Relaxed structures: Rh

The outermost plane of Rh on both faces of a (111) film of Rh was replaced by Co, Ir or Pt. The film has 5 atoms in its cell. They relaxed, at the in-plane lattice that an earlier step gave it.

A (111) film of Rh, about 11 Å thick, with Co for the outermost Rh, spin-polarized, relaxed in PBEsol (Quantum ESPRESSO):
5
Lattice="2.6753 0 0 -1.3376 2.3169 0 0 0 21.6475" pbc="T T F"
Co 0 1.545 6.632
Rh 1.338 0.772 8.606
Rh 0 0 10.824
Rh 0 1.545 13.041
Co 1.338 0.772 15.015

A (111) film of Rh, about 11 Å thick, with Pt for the outermost Rh, relaxed in PBEsol (Quantum ESPRESSO):
5
Lattice="2.6753 0 0 -1.3376 2.3169 0 0 0 21.6475" pbc="T T F"
Pt 0 1.545 6.416
Rh 1.338 0.772 8.686
Rh 0 0 10.824
Rh 0 1.545 12.961
Pt 1.338 0.772 15.232
